Trigonal Cd12S9Te2Se from first principles

Cd12S9Te2Se was modelled from Zn4S3Se (P3m1; itself made from ZnS by substitution) by replacing Zn by Cd, then replacing 66.7% of the Se by Te in an ordered pattern.

The geometry is from r2SCAN (VASP, 450 eV cutoff) under symmetry constraints. Values from PBEsol (VASP) and the machine-learned potential PET-OMat-S follow a separate relaxation.

Computing times, on virtual CPUs of a shared server
Method | k-points | One run
r2SCAN (VASP) | 3×3×2 | 2.9 min on 6 CPUs
PBEsol (VASP) | 3×3×2 | 3 min on 2 CPUs
PET-OMat-S | n/a | under 1 s on 1 CPU
One run is the wall time to compute the 24-atom cell from scratch, at fixed geometry with those k-points, plus any analysis of its bands, orbitals and charges, which differs between methods.

Spin-orbit coupling is left out of the properties listed below, though the crystal holds Te. The formation energy's elemental references include the S8 molecule.

Property | Method and value
Band gap (eV) | r2SCAN gives 0.63, PBEsol gives 0.14
Formation energy (eV/atom) | r2SCAN gives −0.728, PBEsol gives −0.549, PET-OMat-S gives −0.591
Volume per atom (Å³) | r2SCAN gives 27.22, PBEsol gives 26.51, PET-OMat-S gives 28.01
Bulk modulus (GPa) | PET-OMat-S gives 48

In r2SCAN the gap is direct in this ordered cell; the valence edge is mainly Te p and Se p; the conduction edge is mainly Cd s and S s.

At 0 K, PET-OMat-S finds no imaginary vibration at the zone centre.

data_Cd12S9Te2Se
_symmetry_space_group_name_H-M 'P31m'
_symmetry_Int_Tables_number 157
_cell_length_a 7.369
_cell_length_b 7.369
_cell_length_c 13.892
_cell_angle_alpha 90
_cell_angle_beta 90
_cell_angle_gamma 120
loop_
_atom_site_label
_atom_site_fract_x
_atom_site_fract_y
_atom_site_fract_z
S1 0 0.6693 0.0717
S2 0 0.331 0.5507
S3 0.3333 0.6667 0.312
S4 0 0 0.31
Cd1 0 0.6665 0.2555
Cd2 0 0.3177 0.7336
Cd3 0.3333 0.6667 0.4966
Cd4 0 0 0.4927
Cd5 0.3333 0.6667 0.0185
Cd6 0 0 0.0104
Te1 0.3333 0.6667 0.8157
Se1 0 0 0.8169